Relaxed structures: Zn6STe5

One point defect at a time was put into Zn6STe5: Zn vacancy (site 2 of 3); Zn interstitial. The perfect cell has 24 atoms. Its lattice was held, and the atoms relaxed.

Zn6STe5 (P-4m2), relaxed in PBEsol (VASP):
{"group": "P-4m2", "cell": {"a": 4.221, "c": 17.748}, "sites": [["S", "1c", 0.5, 0.5, 0.5], ["Te", "1a", 0, 0, 0], ["Te", "2e", 0, 0, 0.3475], ["Te", "2f", 0.5, 0.5, 0.174], ["Zn", "2g", 0, 0.5, 0.0871], ["Zn", "2g", 0, 0.5, 0.434], ["Zn", "2g", 0, 0.5, 0.739]]}

A neutral Zn vacancy (site 2 of 3) in Zn6STe5 (P-4m2), 24-atom cell, relaxed in r2SCAN (VASP):
23
Lattice="-4.2468 4.2468 0 -4.2468 -4.2468 0 4.2468 0 17.8894" pbc="T T T"
Zn -6.37 0 1.45
Zn -2.123 0 1.45
Te -2.129 -2.123 3.061
Te -2.118 2.123 3.061
Zn -4.247 -2.123 4.632
Zn -4.247 2.123 4.622
Te -4.247 0.002 6.197
Te 0 -0.002 6.197
Zn -6.37 0 7.772
Zn -2.123 0 7.772
S -2.124 -2.123 8.96
S -2.123 2.123 8.96
Zn 0 -2.123 10.167
Zn 0 2.123 10.177
Te -4.247 0.006 11.725
Te 0 -0.006 11.725
Zn -2.123 0 13.323
Zn 2.123 0 13.323
Te -2.226 -2.123 14.868
Te -2.021 2.123 14.868
Zn 0 -2.123 16.304
Te 0 0.084 17.809
Te 0 4.163 17.809

A neutral Zn vacancy (site 2 of 3) in Zn6STe5 (P-4m2), 24-atom cell, relaxed in PBEsol (VASP):
23
Lattice="-4.221 4.221 0 -4.221 -4.221 0 4.221 0 17.7483" pbc="T T T"
Zn -6.331 0 1.407
Zn -2.11 0 1.407
Te -2.126 -2.11 3.006
Te -2.095 2.11 3.006
Zn -4.221 -2.11 4.587
Zn -4.221 2.11 4.552
Te -4.221 0.008 6.134
Te 0 -0.008 6.134
Zn -6.331 0 7.705
Zn -2.11 0 7.705
S -2.113 -2.11 8.896
S -2.108 2.11 8.896
Zn 0 -2.11 10.093
Zn 0 2.11 10.117
Te -4.221 0.011 11.664
Te 0 -0.011 11.664
Zn -2.11 0 13.254
Zn 2.11 0 13.254
Te -2.255 -2.11 14.806
Te -1.966 2.11 14.806
Zn 0 -2.11 16.192
Te 0 0.136 17.62
Te 0 4.085 17.62

A neutral Zn interstitial in Zn6STe5 (P-4m2), 24-atom cell, spin-polarized, relaxed in r2SCAN (VASP):
{"group": "I-42m", "cell": {"a": 6.006, "c": 35.779}, "sites": [["S", "4e", 0, 0, 0.2493], ["Te", "4c", 0, 0.5, 0], ["Te", "4e", 0, 0, 0.0882], ["Te", "4e", 0, 0, 0.4093], ["Te", "8h", 0, 0.5, 0.1752], ["Zn", "2b", 0, 0, 0.5], ["Zn", "8i", 0.2466, 0.2466, 0.8672], ["Zn", "8i", 0.2468, 0.2468, 0.7179], ["Zn", "8i", 0.2483, 0.2483, 0.5453]]}

A neutral Zn interstitial in Zn6STe5 (P-4m2), 24-atom cell, spin-polarized, relaxed in PBEsol (VASP):
{"group": "I-42m", "cell": {"a": 5.969, "c": 35.497}, "sites": [["S", "4e", 0, 0, 0.2496], ["Te", "4c", 0, 0.5, 0], ["Te", "4e", 0, 0, 0.0883], ["Te", "4e", 0, 0, 0.4095], ["Te", "8h", 0, 0.5, 0.1752], ["Zn", "2b", 0, 0, 0.5], ["Zn", "8i", 0.2467, 0.2467, 0.8672], ["Zn", "8i", 0.2485, 0.2485, 0.7181], ["Zn", "8i", 0.2491, 0.2491, 0.5456]]}
